Ba5SrLa2In8 (I4/mmm)

Ba5SrLa2In8 was modelled from Sr3LaIn4 (P4/mmm) by replacing 83.3% of the Sr by Ba in an ordered pattern.

Method
r2SCAN: meta-GGA DFT (our DFT code), gave the structure
HSE06: hybrid DFT (our DFT code), relaxed for itself
PBEsol: plane-wave DFT (our DFT code), relaxed for itself
SevenNet-0: machine-learned potential, relaxed for itself

Computing times, on virtual CPUs of a shared AMD EPYC server
Method | k-points | One run
r2SCAN (our DFT code) | 5×5×5 | 66 s on 2 CPUs
r2SCAN (VASP) | 5×5×5 | not given
PBEsol (our DFT code) | 5×5×5 | 76 s on 1 CPU
HSE06 (our DFT code) | 5×5×5 | 52 s on 16 CPUs
HSEsol (our DFT code) | 5×5×5 | 48 s on 16 CPUs
SevenNet-0 | n/a | under 1 s on 1 CPU
One run is the wall time to compute the 16-atom cell from scratch, at fixed geometry with those k-points, plus any analysis of its bands, orbitals and charges, which differs between methods.

HSE06 tends to make a metal's bands too wide and its moments too large, so a GGA is often nearer to measurement. The density of states is a broadened average over interpolated bands, and can be 20% or more from the value at the Fermi level itself.

Structure
data_Ba5SrLa2In8
_symmetry_space_group_name_H-M 'I4/mmm'
_symmetry_Int_Tables_number 139
_cell_length_a 5.886
_cell_length_b 5.886
_cell_length_c 33.289
_cell_angle_alpha 90
_cell_angle_beta 90
_cell_angle_gamma 90
loop_
_atom_site_label
_atom_site_fract_x
_atom_site_fract_y
_atom_site_fract_z
Sr1 0 0 0
Ba1 0 0 0.5
Ba2 0 0 0.1271
Ba3 0 0 0.3702
In1 0 0.5 0.0604
In2 0 0.5 0.1979
La1 0 0 0.2496

Stability
At 0 K, PBEsol finds it unstable, with imaginary vibration at the zone centre (down to 33i cm⁻¹).

Properties
Property | r2SCAN | HSE06 | PBEsol | SevenNet-0
Formation energy (eV/atom) | −0.557 | −0.495 | −0.454 | −0.471
Volume per atom (Å³) | 36.04 | 36.15 | 34.12 | 35.96
Bulk modulus (GPa) | n/a | n/a | 32 | 28
Density of states within 0.4 eV of E_F (states/eV per atom) | 0.63 | 0.54 | 0.73 | n/a
Shear modulus (GPa) | n/a | n/a | 17 | 9
Debye temperature from elasticity (K) | n/a | n/a | 172 | 130

It has no band gap in r2SCAN. It has none in HSE06 or HSEsol either.